Relaxed structures: InGa4As4Sb

In InGa4As4Sb, every As atom was replaced by N or P. Each began in the structure of InGa4As4Sb, and the atoms and the lattice relaxed within its symmetry.

InGa4As4Sb (R3m), relaxed in LDA (CP2K):
{"group": "R3m", "cell": {"a": 4.102, "c": 50.271}, "sites": [["As", "3a", 0, 0, 0.2508], ["As", "3a", 0, 0, 0.449], ["As", "3a", 0, 0, 0.6477], ["As", "3a", 0, 0, 0.8539], ["Ga", "3a", 0, 0, 0.2023], ["Ga", "3a", 0, 0, 0.4009], ["Ga", "3a", 0, 0, 0.5991], ["Ga", "3a", 0, 0, 0.9961], ["In", "3a", 0, 0, 0.8019], ["Sb", "3a", 0, 0, 0.0483]]}

InGa4N4Sb (R3m), unstable to distortion according to a learned potential, relaxed in LDA (CP2K):
{"group": "R3m", "cell": {"a": 3.224, "c": 49.588}, "sites": [["Ga", "3a", 0, 0, 0.0229], ["Ga", "3a", 0, 0, 0.4086], ["Ga", "3a", 0, 0, 0.5741], ["Ga", "3a", 0, 0, 0.7937], ["In", "3a", 0, 0, 0.1831], ["N", "3a", 0, 0, 0.1396], ["N", "3a", 0, 0, 0.3696], ["N", "3a", 0, 0, 0.5348], ["N", "3a", 0, 0, 0.7547], ["Sb", "3a", 0, 0, 0.9689]]}

InGa4P4Sb (R3m), relaxed in LDA (CP2K):
{"group": "R3m", "cell": {"a": 3.976, "c": 48.843}, "sites": [["Ga", "3a", 0, 0, 0.0057], ["Ga", "3a", 0, 0, 0.4016], ["Ga", "3a", 0, 0, 0.5973], ["Ga", "3a", 0, 0, 0.7976], ["In", "3a", 0, 0, 0.1973], ["P", "3a", 0, 0, 0.1456], ["P", "3a", 0, 0, 0.3535], ["P", "3a", 0, 0, 0.5499], ["P", "3a", 0, 0, 0.7495], ["Sb", "3a", 0, 0, 0.9521]]}

InGa4P4Sb (R3m), held on the lattice of InGa4As4Sb, relaxed in PBEsol (VASP):
{"group": "R3m", "cell": {"a": 4.134, "c": 50.665}, "sites": [["Ga", "3a", 0, 0, 0.0057], ["Ga", "3a", 0, 0, 0.4017], ["Ga", "3a", 0, 0, 0.5969], ["Ga", "3a", 0, 0, 0.7976], ["In", "3a", 0, 0, 0.1976], ["P", "3a", 0, 0, 0.1459], ["P", "3a", 0, 0, 0.3537], ["P", "3a", 0, 0, 0.5497], ["P", "3a", 0, 0, 0.7498], ["Sb", "3a", 0, 0, 0.9515]]}

InGa4P4Sb (R3m), held on the lattice of InGa4As4Sb, relaxed in LDA (CP2K):
{"group": "R3m", "cell": {"a": 4.102, "c": 50.269}, "sites": [["Ga", "3a", 0, 0, 0.0055], ["Ga", "3a", 0, 0, 0.4016], ["Ga", "3a", 0, 0, 0.5971], ["Ga", "3a", 0, 0, 0.7976], ["In", "3a", 0, 0, 0.1976], ["P", "3a", 0, 0, 0.1459], ["P", "3a", 0, 0, 0.3536], ["P", "3a", 0, 0, 0.5498], ["P", "3a", 0, 0, 0.7497], ["Sb", "3a", 0, 0, 0.9515]]}
